Ti3Nb2Al2C3 (R3m)

The starting structure is that of Ti5Al2C3 (R-3m), with 2/5 of the Ti replaced by Nb in one ordered arrangement.

Method
Structure relaxed by r2SCAN in our DFT code. Relaxed separately: the machine-learned potential PET-MAD-S 1.6.

Computing times, on virtual CPUs of a shared AMD EPYC server
Method | k-points | One run
r2SCAN (our DFT code) | 11×11×11 | 91 s on 2 CPUs
r2SCAN (VASP) | 11×11×11 | not given
SCAN+rVV10 (VASP) | 11×11×11 | not given
r2SCAN (our DFT code, second run) | 11×11×11 | 89 s on 1 CPU
PET-MAD-S 1.6 | n/a | under 1 s on 1 CPU
One run is the wall time to compute the 10-atom cell from scratch, at fixed geometry with those k-points, plus any analysis of its bands, orbitals and charges, which differs between methods.

The formation energy's elemental references include diamond-cubic C. The density of states is a broadened average over interpolated bands, and can be 20% or more from the value at the Fermi level itself. The k-mesh alone can make changes of about 3% in the density of states, so its trend here is hardly resolved.

Properties
Method | Formation energy (eV/atom) | Bulk modulus (GPa) | Density of states within 0.4 eV of E_F (states/eV per atom)
r2SCAN | −0.820 | n/a | 0.33
PET-MAD-S 1.6 | −0.818 | 164 | n/a

Stability
At 0 K, PBEsol in our DFT code finds no imaginary vibration at the zone centre.

Structure
The crystal is trigonal (R3m). Its primitive cell in POSCAR format:
Ti3Nb2Al2C3
1.0
1.5407 2.6686 0
-1.5407 2.6686 0
1.5407 0.8895 16.2915
C Al Ti Nb
3 2 3 2
Direct
0.2793 0.8603 0.581
0.7172 0.1414 0.4241
0.9978 0.0011 0.0033
0.8096 0.5952 0.7856
0.1925 0.4037 0.2112
0.9996 0.5002 0.5006
0.6182 0.6909 0.0727
0.5688 0.2156 0.6468
0.4334 0.7833 0.3499
0.3835 0.3082 0.9247